Relaxed structures: Co3Al5

Biaxial strain was applied to Co3Al5 in the (001) plane. Positive strain is tensile. Indices refer to the conventional cell of the ordered crystal (Pm). The atoms and the rest of the lattice relaxed, so that the only stress is the imposed one.

Co3Al5 (Pm), -2% biaxial strain in the (001) plane, relaxed in PBEsol (VASP):
{"group": "Pm", "cell": {"a": 4.188, "b": 2.709, "c": 8.898, "beta": 103.62}, "sites": [["Al", "1a", 0.2431, 0, 0.7703], ["Al", "1a", 0.9892, 0, 0.0143], ["Al", "1b", 0.3419, 0.5, 0.2624], ["Al", "1b", 0.7081, 0.5, 0.7261], ["Al", "1b", 0.9493, 0.5, 0.4779], ["Co", "1a", 0.448, 0, 0.5036], ["Co", "1a", 0.8269, 0, 0.252], ["Co", "1b", 0.4935, 0.5, 0.9936]]}

Co3Al5 (Pm), -1% biaxial strain in the (001) plane, relaxed in PBEsol (VASP):
{"group": "Pm", "cell": {"a": 4.23, "b": 2.736, "c": 8.825, "beta": 103.74}, "sites": [["Al", "1a", 0.2421, 0, 0.7671], ["Al", "1a", 0.9894, 0, 0.0137], ["Al", "1b", 0.3428, 0.5, 0.2627], ["Al", "1b", 0.7092, 0.5, 0.7291], ["Al", "1b", 0.9495, 0.5, 0.4783], ["Co", "1a", 0.4474, 0, 0.5049], ["Co", "1a", 0.8256, 0, 0.2519], ["Co", "1b", 0.4942, 0.5, 0.9922]]}

Co3Al5 (Pm), +1% biaxial strain in the (001) plane, relaxed in PBEsol (VASP):
{"group": "Pm", "cell": {"a": 4.316, "b": 2.791, "c": 8.723, "beta": 104.18}, "sites": [["Al", "1a", 0.2424, 0, 0.7648], ["Al", "1a", 0.987, 0, 0.0129], ["Al", "1b", 0.3452, 0.5, 0.2629], ["Al", "1b", 0.7088, 0.5, 0.7315], ["Al", "1b", 0.9521, 0.5, 0.4787], ["Co", "1a", 0.4468, 0, 0.5057], ["Co", "1a", 0.8234, 0, 0.2518], ["Co", "1b", 0.4943, 0.5, 0.9918]]}

Co3Al5 (Pm), +2% biaxial strain in the (001) plane, relaxed in PBEsol (VASP):
{"group": "Pm", "cell": {"a": 4.358, "b": 2.819, "c": 8.68, "beta": 104.43}, "sites": [["Al", "1a", 0.243, 0, 0.7643], ["Al", "1a", 0.9854, 0, 0.0126], ["Al", "1b", 0.3468, 0.5, 0.2629], ["Al", "1b", 0.7082, 0.5, 0.732], ["Al", "1b", 0.9538, 0.5, 0.4788], ["Co", "1a", 0.4461, 0, 0.5058], ["Co", "1a", 0.8222, 0, 0.2517], ["Co", "1b", 0.4945, 0.5, 0.9919]]}

Co3Al5 (Pm), +2% biaxial strain in the (001) plane, other dimensions held, relaxed in PBEsol (VASP):
{"group": "Pm", "cell": {"a": 4.358, "b": 2.819, "c": 8.781, "beta": 104.2}, "sites": [["Al", "1a", 0.2431, 0, 0.7658], ["Al", "1a", 0.9847, 0, 0.0133], ["Al", "1b", 0.3474, 0.5, 0.263], ["Al", "1b", 0.7072, 0.5, 0.7304], ["Al", "1b", 0.9534, 0.5, 0.4782], ["Co", "1a", 0.4461, 0, 0.5056], ["Co", "1a", 0.8243, 0, 0.2523], ["Co", "1b", 0.4938, 0.5, 0.9915]]}
